Ta2Nb2Co4SiGe3 (I-42m)

This crystal was modelled from NbCoSi (F-43m) by replacing 50% of the Nb by Ta in an ordered pattern, then replacing 75% of the Si by Ge in an ordered pattern.

We optimised the atoms and lattice with plane-wave HSE06 in our DFT code, keeping the symmetry. We then ran HLE17 (VASP) on the result. For comparison we relaxed it with r2SCAN (our DFT code) and the machine-learned potential PET-OMat-S.

Computing times, on virtual CPUs of a shared AMD EPYC server
Method | k-points | One run
HSE06 (our DFT code) | 4×4×4 | 1.8 min on 2 CPUs
r2SCAN (our DFT code) | 5×5×5 | 65 s on 1 CPU
HLE17 (VASP) | 5×5×5 | not given
mBJ (VASP) | 5×5×5 | not given
DD-r2SCANH (VASP) | 3×3×3 | not given
PET-OMat-S | n/a | under 1 s on 1 CPU
One run is the wall time to compute the 12-atom cell from scratch, at fixed geometry with those k-points, plus any analysis of its bands, orbitals and charges, which differs between methods. One run of DD-r2SCANH (VASP) leaves out the run for its permittivity. Semilocal runs correct the energies, forces and stresses of HSE06 (our DFT code) for a coarse k-mesh, and a single run's time leaves them out.

The properties listed below are for a state with no moment on Co. HLE17 is the meta-GGA TPSS with its exchange raised by a quarter and its correlation halved, for band gaps.

Tetragonal, I-42m (No. 121), with a = 5.624 Å, c = 11.252 Å
Ge 4d (0, 1/2, 1/4), 2a (0, 0, 0)
Si 2b (0, 0, 1/2)
Co 8i (0.254, 0.254, 0.1240)
Ta 4c (0, 1/2, 0)
Nb 4e (0, 0, 0.2511)

At 0 K, HSE06 finds no imaginary vibration at the zone centre.

Property | Method and value
Band gap (eV) | HSE06 gives 1.73, r2SCAN gives 1.34, HLE17 gives 0.97
Formation energy (eV/atom) | HSE06 gives −0.457, r2SCAN gives −0.536, PET-OMat-S gives −0.513
Volume per atom (Å³) | HSE06 gives 14.83, r2SCAN gives 15.02, PET-OMat-S gives 15.38
Bulk modulus (GPa) | PET-OMat-S gives 188
Harmonic-mean hole mass (m_e) | r2SCAN gives 1.13
Shear modulus (GPa) | PET-OMat-S gives 94
Debye temperature from elasticity (K) | PET-OMat-S gives 425

In HSE06 the gap is nearly direct in this ordered cell.